Relaxed structures: Ni3Au

The amount of Li in Ni3Au was varied, by putting it in place of one Ni atom (site 1 of 2) in cells of 32, 20 and 8 atoms. In each cell the atoms and the lattice relaxed.

Ni3Au (I4/mmm), spin-polarized, relaxed in PBEsol (our DFT code):
{"group": "I4/mmm", "cell": {"a": 3.646, "c": 7.261}, "sites": [["Au", "2b", 0, 0, 0.5], ["Ni", "2a", 0, 0, 0], ["Ni", "4d", 0, 0.5, 0.25]]}

Ni3Au (I4/mmm), spin-polarized, relaxed in LDA (SIESTA):
{"group": "I4/mmm", "cell": {"a": 3.603, "c": 7.189}, "sites": [["Au", "2b", 0, 0, 0.5], ["Ni", "2a", 0, 0, 0], ["Ni", "4d", 0, 0.5, 0.25]]}

Li substituting for Ni (site 1 of 2) in Ni3Au (I4/mmm), 4.17% Li, spin-polarized, relaxed in PBEsol (our DFT code):
{"group": "I4/mmm", "cell": {"a": 7.274, "c": 14.601}, "sites": [["Au", "4d", 0, 0.5, 0.25], ["Au", "4e", 0, 0, 0.2497], ["Au", "8h", 0.2466, 0.2466, 0], ["Li", "2a", 0, 0, 0], ["Ni", "2b", 0, 0, 0.5], ["Ni", "4c", 0, 0.5, 0], ["Ni", "8f", 0.25, 0.25, 0.25], ["Ni", "16n", 0, 0.2497, 0.3758], ["Ni", "16n", 0, 0.2527, 0.1264]]}

Li substituting for Ni (site 1 of 2) in Ni3Au (I4/mmm), 6.67% Li, spin-polarized, relaxed in PBEsol (our DFT code):
{"group": "I4/m", "cell": {"a": 8.128, "c": 7.31}, "sites": [["Au", "2b", 0, 0, 0.5], ["Au", "8h", 0.0952, 0.706, 0], ["Li", "2a", 0, 0, 0], ["Ni", "4d", 0, 0.5, 0.25], ["Ni", "8h", 0.1007, 0.7003, 0.5], ["Ni", "16i", 0.1021, 0.2033, 0.2558]]}

Li substituting for Ni (site 1 of 2) in Ni3Au (I4/mmm), 16.7% Li, spin-polarized, relaxed in PBEsol (our DFT code):
8
Lattice="-1.7984 1.7984 -3.735 1.7984 -1.7984 -3.735 -3.5976 -3.5976 0" pbc="T T T"
Ni -1.799 -1.799 -3.735
Au 0 0 -3.735
Ni -1.781 -3.579 -1.868
Ni -3.579 -1.781 -1.868
Ni -0.018 -1.816 -1.868
Ni -1.816 -0.018 -1.868
Au -1.799 -1.799 0
Li 0 0 0

Li substituting for Ni (site 1 of 2) in Ni3Au (I4/mmm), 16.7% Li, spin-polarized, relaxed in LDA (SIESTA):
8
Lattice="-1.7672 1.7672 -3.7258 1.7672 -1.7672 -3.7258 -3.5351 -3.5351 0" pbc="T T T"
Ni -1.768 -1.768 -3.726
Au 0 0 -3.726
Ni -1.753 -3.52 -1.863
Ni -3.52 -1.753 -1.863
Ni -0.015 -1.782 -1.863
Ni -1.782 -0.015 -1.863
Au -1.768 -1.768 0
Li 0 0 0
